Relaxed structures from a DFT study of Ce on In's site in In2O3 (Ia-3)

They can include metastable forms and reference structures, such as a clean host or a free molecule. Learned potentials proposed many of the starting structures, and made any amorphous part.

A periodic cell (CeIn31O48, charge +1), relaxed in r2SCAN:
80
Lattice="0 0 -10.1568 0 10.1568 0 10.1568 0 0" pbc="T T T"
In 2.591 7.911 -10.135
O 3.64 1.338 -9.19
O 6.49 3.753 -9.184
O 1.414 6.421 -9.178
O 8.672 8.798 -9.142
O 9.137 1.484 -8.8
O 0.967 3.641 -8.821
O 6.032 6.502 -8.813
O 4.113 8.737 -8.808
O 6.42 0.981 -8.743
O 3.738 4.117 -8.73
O 8.804 6.041 -8.74
O 1.357 9.139 -8.675
In 5.069 2.547 -7.959
In 10.13 7.564 -7.915
In 7.911 0.024 -7.567
In 2.199 5.07 -7.612
In 7.261 5.083 -7.611
In 2.912 10.155 -7.59
In 5.072 7.608 -7.266
In 10.154 2.569 -7.247
O 1.337 0.969 -6.518
O 8.81 4.124 -6.504
O 3.735 6.042 -6.504
O 6.402 9.182 -6.493
O 4.116 1.428 -6.42
O 6.042 3.655 -6.423
O 0.974 6.491 -6.406
O 9.174 8.741 -6.424
O 8.736 1.351 -6.044
O 1.427 3.739 -6.042
O 6.5 6.42 -6.045
O 3.654 8.811 -6.035
In 5.077 0 -5.081
In 10.156 -0.001 -5.081
In 2.546 2.2 -5.089
In 7.607 2.893 -5.085
In 5.077 5.078 -5.081
In 10.155 5.079 -5.081
In 2.547 7.263 -5.076
In 7.608 7.956 -5.073
O 6.501 1.345 -4.126
O 3.654 3.736 -4.116
O 8.726 6.417 -4.12
O 1.418 8.805 -4.119
O 9.181 3.666 -3.756
O 3.752 0.975 -3.668
O 0.98 1.415 -3.738
O 6.42 4.114 -3.657
O 1.344 6.033 -3.658
O 4.113 6.501 -3.739
O 6.038 8.728 -3.742
O 8.817 9.188 -3.644
In 5.082 2.548 -2.896
In 0 7.588 -2.915
In 7.243 0 -2.571
In 2.892 5.074 -2.551
In 2.243 10.13 -2.595
In 7.955 5.086 -2.55
In 0.024 2.592 -2.247
In 5.085 7.609 -2.203
O 8.797 1.017 -1.487
O 6.04 1.419 -1.354
O 1.35 4.114 -1.422
O 6.416 6.04 -1.431
O 1.018 8.672 -1.362
O 3.735 9.175 -1.418
O 4.122 3.654 -1.348
O 9.187 6.515 -1.341
O 1.483 1.358 -1.019
O 8.74 3.736 -0.984
O 3.665 6.402 -0.978
O 6.514 8.818 -0.971
In 5.077 0 -0.003
Ce 10.156 0 -0.003
In 7.563 2.245 -0.028
In 2.568 2.912 -0.004
In 5.077 5.078 -0.002
In 10.156 5.078 -0.003
In 7.586 7.244 -0.001

A periodic cell (CeIn31O48, charge +1), relaxed in r2SCAN:
80
Lattice="0 0 -10.1568 0 10.1568 0 10.1568 0 0" pbc="T T T"
O 3.686 1.356 -9.229
O 6.517 3.74 -9.193
O 1.418 6.425 -9.187
O 8.713 8.804 -9.187
O 4.115 8.667 -8.859
O 9.184 1.414 -8.822
O 0.973 3.652 -8.818
O 6.054 6.492 -8.824
O 1.283 9.161 -8.761
O 6.4 0.964 -8.733
O 3.741 4.101 -8.735
O 8.809 6.026 -8.746
In 5.112 2.574 -7.965
In 10.105 7.575 -7.954
Ce 2.854 -0.001 -7.619
In 7.953 0 -7.62
In 2.202 5.079 -7.62
In 7.277 5.078 -7.62
In 10.105 2.582 -7.285
In 5.112 7.584 -7.275
O 1.284 0.998 -6.479
O 8.809 4.131 -6.493
O 3.742 6.056 -6.504
O 6.4 9.193 -6.507
O 4.116 1.49 -6.381
O 6.054 3.665 -6.415
O 0.974 6.504 -6.422
O 9.184 8.743 -6.418
O 8.715 1.352 -6.053
O 1.419 3.733 -6.053
O 6.518 6.418 -6.047
O 3.686 8.801 -6.01
In 7.62 2.898 -5.068
In 0.001 5.083 -5.073
In 5.09 5.088 -5.073
In 2.537 7.253 -5.058
In 7.618 7.958 -5.075
In 5.109 0.016 -5.046
In 10.103 0.017 -5.036
In 2.521 2.245 -5.019
O 6.514 1.351 -4.101
O 3.666 3.757 -4.1
O 8.734 6.421 -4.114
O 1.421 8.825 -4.128
O 3.737 0.978 -3.657
O 0.964 1.425 -3.728
O 9.197 3.655 -3.738
O 6.425 4.118 -3.652
O 4.114 6.506 -3.739
O 6.052 8.731 -3.736
O 1.342 6.045 -3.649
O 8.806 9.179 -3.64
In 5.092 2.552 -2.88
In 10.154 7.61 -2.893
In 2.198 0 -2.542
In 7.272 0 -2.541
In 2.886 5.079 -2.542
In 7.97 5.079 -2.542
In 10.154 2.546 -2.191
In 5.091 7.605 -2.203
O 8.806 0.978 -1.442
O 1.341 4.112 -1.435
O 6.425 6.039 -1.431
O 0.964 8.732 -1.355
O 3.737 9.179 -1.426
O 6.052 1.425 -1.347
O 4.113 3.652 -1.345
O 9.197 6.502 -1.345
O 1.421 1.332 -0.954
O 8.734 3.737 -0.97
O 3.666 6.4 -0.983
O 6.514 8.805 -0.981
In 2.521 7.911 -0.065
In 7.618 2.2 -0.007
In 2.536 2.905 -0.025
In 0.001 5.073 -0.01
In 5.09 5.069 -0.01
In 7.619 7.258 -0.015
In 5.109 10.141 -0.038
In 10.102 10.14 -0.046

A periodic cell (CeIn63O96, charge +1), relaxed in r2SCAN:
160
Lattice="-10.1568 -10.1568 0 -10.1568 0 -10.1568 0 -10.1568 -10.1568" pbc="T T T"
O -11.604 -11.504 -19.347
O -14.273 -13.814 -18.977
O -16.579 -16.22 -18.889
In -13.042 -15.231 -17.772
In -12.366 -10.156 -17.774
In -15.245 -12.697 -17.439
In -10.209 -7.584 -17.432
O -16.58 -14.27 -16.662
O -13.901 -11.131 -16.662
O -14.261 -16.654 -16.573
O -11.128 -11.574 -16.574
O -8.874 -9.17 -16.638
O -16.205 -18.821 -16.541
O -18.904 -16.587 -16.198
O -13.814 -13.895 -16.208
O -11.606 -8.81 -16.201
In -15.208 -20.297 -15.199
In -12.693 -17.428 -15.237
In -15.235 -15.228 -15.235
In -17.778 -13.035 -15.234
In -12.707 -12.358 -15.236
In -10.212 -10.146 -15.197
In -7.642 -7.917 -15.173
O -13.801 -18.965 -14.252
O -11.585 -13.894 -14.268
O -8.742 -11.494 -14.287
O -13.821 -8.816 -14.264
O -16.657 -16.559 -14.25
O -11.13 -16.659 -13.897
O -16.206 -13.808 -13.899
O -14.271 -11.582 -13.897
O -9.201 -8.733 -13.89
O -11.132 -6.505 -13.892
O -13.895 -16.201 -13.814
O -18.978 -14.261 -13.807
O -8.826 -14.269 -13.806
O -11.513 -11.136 -13.797
O -6.425 -9.182 -13.815
In -15.227 -17.764 -13.03
In -10.163 -12.7 -13.038
In -17.439 -15.236 -12.697
In -12.354 -15.235 -12.696
In -13.047 -10.151 -12.702
In -7.966 -10.167 -12.699
In -2.888 -10.163 -12.689
In -12.361 -5.079 -12.695
In -10.162 -17.768 -12.354
In -15.23 -12.706 -12.362
In -5.089 -12.695 -12.353
In -10.167 -7.617 -12.346
O -11.513 -19.333 -11.595
O -8.826 -16.199 -11.587
O -13.895 -14.269 -11.578
O -16.584 -11.132 -11.574
O -6.425 -11.126 -11.588
O -11.504 -9.188 -11.583
O -8.823 -6.051 -11.585
O -11.13 -13.811 -11.496
O -19.358 -11.578 -11.501
O -9.19 -11.586 -11.503
O -14.268 -8.728 -11.499
O -4.114 -8.731 -11.495
O -6.05 -6.508 -11.494
O -11.132 -3.652 -11.499
O -11.586 -16.576 -11.125
O -16.659 -13.913 -11.143
O -6.511 -13.899 -11.127
O -13.803 -11.506 -11.138
O -3.663 -11.497 -11.127
O -8.738 -8.821 -11.132
O -11.592 -6.42 -11.128
In -7.628 -17.409 -10.177
In -10.162 -15.233 -10.154
In -12.693 -13.043 -10.156
In -17.8 -12.397 -10.218
In -7.623 -12.358 -10.156
In -15.21 -10.174 -10.19
In -10.163 -10.162 -10.159
In -5.087 -10.154 -10.156
In -0.056 -10.166 -10.194
In -12.7 -7.963 -10.159
In -2.55 -7.954 -10.157
In -7.623 -7.279 -10.158
In -10.164 -5.083 -10.165
In -5.079 -5.086 -10.157
In -12.71 -2.887 -10.167
O -8.73 -13.904 -9.181
O -11.59 -11.498 -9.182
O -16.634 -8.806 -9.23
O -6.51 -8.815 -9.184
O -13.803 -6.414 -9.194
O -3.657 -6.418 -9.184
O -8.747 -3.726 -9.193
O -9.192 -16.665 -8.811
O -14.261 -13.816 -8.817
O -16.205 -11.651 -8.85
O -6.055 -11.582 -8.823
O -11.141 -8.734 -8.818
O -0.973 -8.739 -8.817
O -9.192 -6.498 -8.822
O -8.873 -0.986 -8.755
O -11.498 -14.27 -8.728
O -8.826 -11.132 -8.733
O -13.924 -9.198 -8.726
O -3.744 -9.182 -8.731
O -6.424 -6.045 -8.73
O -11.51 -4.121 -8.741
In -10.161 -12.7 -7.954
In -15.206 -7.586 -7.969
In -5.087 -7.618 -7.954
In -10.208 -2.571 -7.959
In -7.963 -15.24 -7.612
Ce -17.458 -10.157 -7.616
In -12.363 -10.157 -7.617
In -7.285 -10.157 -7.619
In -7.962 -5.073 -7.624
In -2.885 -5.082 -7.619
In -10.161 -7.615 -7.281
In -5.049 -2.571 -7.264
O -13.923 -11.114 -6.507
O -8.827 -9.182 -6.504
O -11.499 -6.046 -6.508
O -1.354 -6.036 -6.492
O -6.421 -4.093 -6.504
O -9.192 -13.815 -6.413
O -11.14 -11.581 -6.417
O -6.057 -8.733 -6.415
O -4.117 -6.498 -6.415
O -9.192 -3.647 -6.424
O -6.511 -11.5 -6.054
O -11.591 -8.817 -6.052
O -8.731 -6.41 -6.056
O -3.645 -3.742 -6.039
O -6.475 -1.351 -6.002
In -12.697 -12.351 -5.076
In -10.162 -10.152 -5.076
In -5.088 -10.16 -5.081
In -7.624 -7.956 -5.081
In -2.555 -7.27 -5.068
In -10.162 -5.08 -5.082
In -5.083 -5.08 -5.074
In -0.007 -5.073 -5.068
In -7.628 -2.903 -5.059
O -8.735 -11.491 -4.103
O -6.51 -6.415 -4.11
O -1.433 -3.737 -4.106
O -11.502 -11.125 -3.651
O -9.19 -8.725 -3.733
O -6.054 -3.656 -3.737
O -4.107 -1.428 -3.734
O -6.425 -9.188 -3.649
O -3.748 -6.048 -3.646
In -10.166 -12.696 -2.888
In -5.089 -7.619 -2.883
In -7.966 -10.146 -2.536
In -7.279 -5.079 -2.541
O -3.747 -4.107 -1.431
O -6.055 -6.501 -1.343
O -8.743 -8.818 -0.948
In -5.083 -5.077 -0.005

A periodic cell (CeIn31O48, net moment 1 μB), relaxed in HSE06:
80
Lattice="0 0 -10.1568 0 10.1568 0 10.1568 0 0" pbc="T T T"
In 7.614 2.188 -10.154
O 3.746 1.401 -9.278
O 6.513 3.734 -9.192
O 1.423 6.388 -9.198
O 8.674 8.803 -9.19
O 4.153 8.612 -8.907
O 9.182 1.412 -8.816
O 0.975 3.638 -8.812
O 6.071 6.472 -8.815
O 1.234 9.098 -8.824
O 6.411 0.962 -8.735
O 3.739 4.117 -8.738
O 8.817 6.029 -8.749
In 5.103 2.567 -7.964
In 10.112 7.586 -7.973
Ce 2.846 0 -7.621
In 7.949 0 -7.62
In 2.198 5.079 -7.62
In 7.281 5.079 -7.62
In 10.112 2.571 -7.268
In 5.103 7.59 -7.277
O 8.817 4.128 -6.492
O 3.74 6.04 -6.503
O 6.411 9.195 -6.506
O 1.234 1.059 -6.416
O 6.071 3.684 -6.426
O 0.976 6.519 -6.428
O 9.182 8.745 -6.425
O 4.154 1.545 -6.335
O 8.675 1.354 -6.051
O 1.423 3.769 -6.043
O 6.514 6.423 -6.048
O 3.746 8.757 -5.963
In 5.1 0.024 -5.053
In 7.609 2.899 -5.07
In 0.005 5.093 -5.078
In 5.083 5.081 -5.082
In 2.55 7.262 -5.061
In 7.614 7.97 -5.087
In 10.105 0.034 -5.047
In 2.519 2.244 -5.032
O 6.507 1.354 -4.089
O 3.661 3.755 -4.091
O 8.735 6.428 -4.114
O 1.412 8.828 -4.137
O 0.963 1.431 -3.702
O 9.19 3.664 -3.734
O 6.421 4.114 -3.655
O 1.348 6.054 -3.654
O 4.118 6.492 -3.736
O 6.061 8.738 -3.735
O 8.806 9.188 -3.653
O 3.729 0.985 -3.643
In 5.082 2.544 -2.875
In 10.154 7.616 -2.904
In 2.189 0 -2.542
In 7.27 0 -2.542
In 2.89 5.079 -2.542
In 7.968 5.078 -2.542
In 10.154 2.541 -2.18
In 5.082 7.613 -2.209
O 8.806 0.969 -1.43
O 1.348 4.103 -1.429
O 6.422 6.043 -1.429
O 9.191 6.493 -1.351
O 0.964 8.725 -1.381
O 3.729 9.172 -1.442
O 6.062 1.418 -1.349
O 4.118 3.665 -1.348
O 8.735 3.729 -0.97
O 3.662 6.402 -0.994
O 6.506 8.802 -0.995
O 1.413 1.329 -0.946
In 2.519 7.912 -0.052
In 2.55 2.896 -0.023
In 0.005 5.064 -0.006
In 5.083 5.076 -0.003
In 7.609 7.257 -0.015
In 5.1 10.133 -0.031
In 10.105 10.123 -0.037

A periodic cell (CeIn31O48, net moment 1 μB), relaxed in DD-RSH-CAM:
80
Lattice="0 0 -10.1568 0 10.1568 0 10.1568 0 0" pbc="T T T"
In 7.614 2.186 -10.153
O 3.758 1.402 -9.279
O 6.507 3.729 -9.19
O 1.416 6.389 -9.199
O 8.679 8.799 -9.19
O 4.145 8.612 -8.906
O 9.181 1.407 -8.81
O 0.978 3.643 -8.806
O 8.813 6.032 -8.754
O 6.073 6.466 -8.811
O 1.234 9.093 -8.845
O 6.418 0.963 -8.742
O 3.735 4.115 -8.744
In 5.105 2.567 -7.965
In 10.114 7.588 -7.979
Ce 2.842 0 -7.62
In 7.952 0 -7.62
In 2.197 5.079 -7.62
In 7.279 5.079 -7.62
In 10.114 2.57 -7.262
In 5.104 7.59 -7.276
O 8.813 4.125 -6.487
O 3.736 6.042 -6.497
O 6.418 9.194 -6.499
O 1.234 1.064 -6.395
O 6.073 3.69 -6.43
O 0.978 6.514 -6.435
O 9.181 8.751 -6.431
O 4.146 1.545 -6.336
O 8.68 1.358 -6.051
O 6.507 6.428 -6.051
O 1.417 3.768 -6.042
O 3.757 8.755 -5.962
In 5.102 0.025 -5.051
In 7.609 2.901 -5.07
In 0.004 5.095 -5.079
In 5.083 5.081 -5.082
In 2.552 7.261 -5.062
In 7.614 7.971 -5.088
In 10.103 0.034 -5.044
In 2.517 2.249 -5.024
O 6.5 1.359 -4.086
O 3.668 3.753 -4.086
O 8.741 6.433 -4.113
O 1.407 8.823 -4.136
O 0.964 1.426 -3.693
O 9.188 3.672 -3.729
O 6.426 4.112 -3.661
O 1.353 6.055 -3.662
O 4.116 6.487 -3.733
O 6.065 8.746 -3.731
O 8.802 9.186 -3.66
O 3.724 0.989 -3.646
In 5.083 2.545 -2.875
In 10.154 7.615 -2.907
In 2.188 0 -2.542
In 7.269 0 -2.542
In 2.892 5.079 -2.542
In 7.969 5.078 -2.542
In 10.154 2.542 -2.177
In 5.082 7.612 -2.209
O 8.802 0.971 -1.424
O 6.065 1.411 -1.353
O 4.117 3.671 -1.351
O 1.353 4.101 -1.421
O 6.426 6.045 -1.423
O 9.188 6.486 -1.355
O 0.964 8.73 -1.391
O 3.724 9.168 -1.439
O 8.741 3.724 -0.971
O 3.668 6.404 -0.999
O 6.5 8.798 -0.998
O 1.407 1.334 -0.948
In 2.516 7.908 -0.06
In 2.552 2.896 -0.022
In 0.004 5.062 -0.005
In 5.083 5.076 -0.003
In 7.609 7.256 -0.014
In 5.102 10.132 -0.034
In 10.103 10.123 -0.04

A periodic cell (CeIn31O48, charge +1), relaxed in HSE06:
80
Lattice="0 0 -10.1568 0 10.1568 0 10.1568 0 0" pbc="T T T"
O 3.675 1.349 -9.215
O 6.511 3.736 -9.191
O 1.417 6.428 -9.188
O 8.72 8.804 -9.187
O 9.181 1.413 -8.817
O 0.975 3.656 -8.813
O 6.055 6.491 -8.819
O 4.104 8.684 -8.843
O 6.401 0.965 -8.735
O 3.738 4.098 -8.738
O 8.81 6.032 -8.745
O 1.297 9.17 -8.749
In 5.109 2.571 -7.968
In 10.111 7.58 -7.958
Ce 2.856 0 -7.62
In 7.953 0 -7.62
In 2.2 5.079 -7.62
In 7.276 5.079 -7.62
In 10.111 2.577 -7.282
In 5.109 7.586 -7.272
O 1.298 0.988 -6.49
O 8.81 4.125 -6.495
O 3.739 6.059 -6.502
O 6.401 9.192 -6.504
O 4.105 1.472 -6.397
O 6.055 3.666 -6.42
O 0.975 6.501 -6.427
O 9.181 8.744 -6.423
O 8.721 1.353 -6.053
O 1.418 3.73 -6.052
O 6.512 6.421 -6.049
O 3.675 8.809 -6.025
In 7.619 2.896 -5.07
In 0.001 5.083 -5.075
In 5.088 5.085 -5.075
In 2.537 7.254 -5.06
In 7.618 7.96 -5.077
In 5.106 0.013 -5.047
In 10.109 0.014 -5.044
In 2.523 2.242 -5.023
O 6.508 1.351 -4.102
O 3.667 3.752 -4.098
O 8.738 6.425 -4.112
O 1.419 8.822 -4.127
O 3.733 0.979 -3.662
O 0.967 1.423 -3.729
O 9.195 3.658 -3.736
O 6.427 4.114 -3.657
O 1.347 6.047 -3.654
O 4.113 6.504 -3.739
O 6.054 8.735 -3.735
O 8.806 9.182 -3.648
In 5.091 2.55 -2.88
In 10.155 7.612 -2.894
In 2.196 0 -2.542
In 7.272 0 -2.541
In 2.89 5.078 -2.542
In 7.971 5.078 -2.542
In 10.155 2.545 -2.189
In 5.091 7.607 -2.203
O 8.806 0.975 -1.435
O 1.347 4.109 -1.429
O 6.427 6.043 -1.426
O 0.967 8.734 -1.354
O 3.733 9.178 -1.421
O 6.054 1.422 -1.348
O 4.113 3.653 -1.344
O 9.195 6.499 -1.347
O 1.42 1.335 -0.956
O 8.738 3.733 -0.971
O 3.667 6.405 -0.986
O 6.507 8.805 -0.981
In 2.523 7.915 -0.06
In 7.618 2.197 -0.005
In 2.537 2.903 -0.023
In 0.001 5.074 -0.008
In 5.088 5.072 -0.008
In 7.619 7.26 -0.013
In 5.106 10.144 -0.036
In 10.109 10.143 -0.039

A periodic cell (CeIn31O48, atomic moments summing to 1 μB), relaxed in HSE06:
80
Lattice="0 0 -10.1568 0 10.1568 0 10.1568 0 0" pbc="T T T"
O 3.748 1.404 -9.286
O 6.512 3.734 -9.193
O 1.421 6.392 -9.199
O 8.678 8.801 -9.191
O 4.162 8.606 -8.912
O 9.181 1.414 -8.817
O 0.974 3.642 -8.813
O 6.071 6.475 -8.815
O 1.228 9.097 -8.825
O 6.413 0.962 -8.736
O 3.739 4.119 -8.739
O 8.814 6.026 -8.749
In 5.102 2.566 -7.964
In 10.11 7.583 -7.969
Ce 2.85 0 -7.618
In 7.953 0 -7.62
In 2.198 5.079 -7.62
In 7.279 5.079 -7.62
In 10.11 2.575 -7.271
In 5.103 7.591 -7.276
O 8.814 4.131 -6.492
O 3.74 6.038 -6.503
O 6.414 9.195 -6.504
O 1.228 1.062 -6.416
O 6.07 3.682 -6.425
O 0.974 6.514 -6.428
O 9.18 8.742 -6.424
O 4.162 1.551 -6.329
O 8.679 1.356 -6.05
O 1.42 3.766 -6.042
O 6.513 6.423 -6.048
O 3.747 8.753 -5.955
In 5.101 0.025 -5.052
In 7.611 2.902 -5.068
In 0.003 5.093 -5.076
In 5.084 5.081 -5.08
In 2.547 7.26 -5.061
In 7.613 7.967 -5.084
In 10.104 0.03 -5.047
In 2.52 2.243 -5.033
O 6.51 1.356 -4.089
O 3.661 3.755 -4.092
O 8.734 6.428 -4.115
O 1.412 8.826 -4.134
O 0.962 1.431 -3.704
O 9.192 3.663 -3.733
O 6.423 4.116 -3.654
O 1.347 6.052 -3.653
O 4.118 6.493 -3.735
O 6.06 8.738 -3.734
O 8.804 9.187 -3.652
O 3.729 0.986 -3.642
In 5.084 2.546 -2.877
In 10.153 7.615 -2.904
In 2.19 0 -2.542
In 7.27 0 -2.542
In 2.889 5.079 -2.542
In 7.969 5.079 -2.542
In 10.153 2.542 -2.18
In 5.084 7.611 -2.208
O 8.804 0.97 -1.432
O 6.061 1.419 -1.35
O 4.118 3.665 -1.35
O 1.348 4.104 -1.43
O 6.423 6.041 -1.43
O 9.193 6.494 -1.352
O 0.962 8.726 -1.379
O 3.73 9.172 -1.444
O 8.734 3.73 -0.97
O 3.662 6.402 -0.993
O 6.509 8.801 -0.994
O 1.413 1.331 -0.949
In 2.52 7.915 -0.052
In 7.614 2.19 0
In 2.548 2.898 -0.023
In 0.003 5.064 -0.008
In 5.084 5.076 -0.004
In 7.611 7.255 -0.016
In 5.101 10.132 -0.032
In 10.103 10.126 -0.038

A periodic cell (CeIn31O48, charge +1), relaxed in DD-RSH-CAM:
80
Lattice="0 0 -10.1568 0 10.1568 0 10.1568 0 0" pbc="T T T"
O 3.678 1.341 -9.201
O 6.518 3.743 -9.191
O 1.416 6.42 -9.19
O 8.714 8.814 -9.189
O 9.184 1.413 -8.82
O 0.971 3.652 -8.818
O 6.055 6.482 -8.825
O 4.107 8.674 -8.843
O 1.304 9.179 -8.753
O 6.4 0.971 -8.731
O 3.74 4.102 -8.739
O 8.816 6.039 -8.745
In 5.112 2.583 -7.963
In 10.114 7.586 -7.96
Ce 2.871 -0.001 -7.62
In 7.951 0 -7.62
In 2.198 5.079 -7.62
In 7.286 5.079 -7.62
In 10.114 2.571 -7.28
In 5.112 7.574 -7.276
O 1.305 0.979 -6.488
O 8.816 4.118 -6.496
O 3.741 6.055 -6.502
O 6.399 9.186 -6.511
O 4.108 1.482 -6.397
O 6.055 3.675 -6.414
O 0.971 6.505 -6.421
O 9.184 8.744 -6.419
O 8.716 1.343 -6.049
O 1.416 3.737 -6.05
O 6.519 6.414 -6.047
O 3.678 8.816 -6.037
In 5.11 0.013 -5.054
In 7.615 2.893 -5.071
In 5.087 5.086 -5.071
In 10.153 5.083 -5.075
In 2.534 7.256 -5.062
In 7.621 7.958 -5.077
In 10.114 0.01 -5.045
In 2.523 2.245 -5.026
O 6.51 1.343 -4.102
O 3.665 3.754 -4.097
O 8.734 6.419 -4.11
O 1.422 8.823 -4.12
O 3.739 0.974 -3.667
O 0.967 1.427 -3.737
O 9.187 3.657 -3.742
O 6.416 4.11 -3.652
O 1.337 6.046 -3.652
O 4.108 6.509 -3.745
O 6.053 8.734 -3.743
O 8.814 9.182 -3.643
In 5.087 2.546 -2.876
In 10.153 7.609 -2.887
In 2.198 0 -2.542
In 7.275 0 -2.541
In 2.884 5.078 -2.542
In 7.962 5.078 -2.541
In 10.153 2.548 -2.196
In 5.087 7.611 -2.207
O 8.815 0.975 -1.441
O 1.337 4.111 -1.432
O 6.416 6.047 -1.432
O 3.739 9.183 -1.419
O 6.053 1.423 -1.34
O 4.109 3.648 -1.338
O 9.188 6.5 -1.34
O 0.967 8.73 -1.345
O 1.423 1.334 -0.961
O 8.734 3.739 -0.972
O 3.666 6.403 -0.986
O 6.509 8.813 -0.98
In 2.523 7.911 -0.058
In 7.621 2.199 -0.006
In 2.534 2.902 -0.021
In 5.087 5.071 -0.012
In 10.153 5.074 -0.008
In 7.615 7.264 -0.011
In 5.109 10.143 -0.03
In 10.113 10.147 -0.038

A periodic cell (CeIn31O48, atomic moments summing to 1 μB), relaxed in DD-RSH-CAM:
80
Lattice="0 0 -10.1568 0 10.1568 0 10.1568 0 0" pbc="T T T"
In 7.618 2.188 -10.152
O 3.752 1.404 -9.264
O 6.52 3.738 -9.191
O 1.424 6.384 -9.197
O 8.669 8.81 -9.191
O 4.139 8.623 -8.902
O 9.189 1.41 -8.818
O 0.973 3.632 -8.818
O 6.066 6.463 -8.821
O 1.232 9.082 -8.841
O 6.411 0.967 -8.729
O 3.742 4.119 -8.738
O 8.82 6.033 -8.75
In 5.103 2.573 -7.957
In 10.112 7.585 -7.974
Ce 2.836 0 -7.621
In 7.947 0 -7.62
In 2.198 5.078 -7.62
In 7.286 5.079 -7.62
In 10.113 2.571 -7.266
In 5.103 7.584 -7.285
O 8.82 4.124 -6.493
O 3.743 6.038 -6.505
O 6.41 9.19 -6.513
O 1.234 1.074 -6.398
O 6.066 3.694 -6.419
O 0.973 6.524 -6.422
O 9.188 8.747 -6.421
O 4.14 1.535 -6.341
O 8.67 1.347 -6.048
O 1.424 3.773 -6.042
O 6.52 6.419 -6.049
O 3.752 8.754 -5.978
In 5.098 0.017 -5.059
In 7.605 2.897 -5.07
In 0.003 5.092 -5.078
In 5.084 5.085 -5.078
In 2.552 7.264 -5.063
In 7.617 7.97 -5.087
In 10.109 0.034 -5.045
In 2.521 2.249 -5.028
O 6.506 1.344 -4.095
O 3.664 3.756 -4.091
O 8.731 6.423 -4.114
O 1.414 8.829 -4.134
O 0.965 1.439 -3.705
O 9.187 3.665 -3.739
O 1.343 6.049 -3.655
O 4.117 6.495 -3.74
O 6.062 8.737 -3.741
O 3.735 0.98 -3.639
O 6.415 4.111 -3.65
O 8.815 9.188 -3.649
In 5.082 2.54 -2.872
In 10.154 7.611 -2.901
In 2.189 0.001 -2.542
In 7.272 0 -2.542
In 2.888 5.079 -2.543
In 7.964 5.078 -2.542
In 10.154 2.546 -2.183
In 5.082 7.618 -2.212
O 8.816 0.968 -1.436
O 1.343 4.107 -1.431
O 6.416 6.046 -1.435
O 0.965 8.717 -1.379
O 3.735 9.178 -1.447
O 6.063 1.42 -1.342
O 4.117 3.663 -1.344
O 9.188 6.493 -1.344
O 8.732 3.734 -0.968
O 3.664 6.401 -0.994
O 6.506 8.813 -0.989
O 1.414 1.328 -0.948
In 2.52 7.907 -0.056
In 2.551 2.894 -0.022
In 0.004 5.065 -0.006
In 5.084 5.072 -0.006
In 7.605 7.26 -0.013
In 5.098 10.141 -0.025
In 10.108 10.122 -0.038
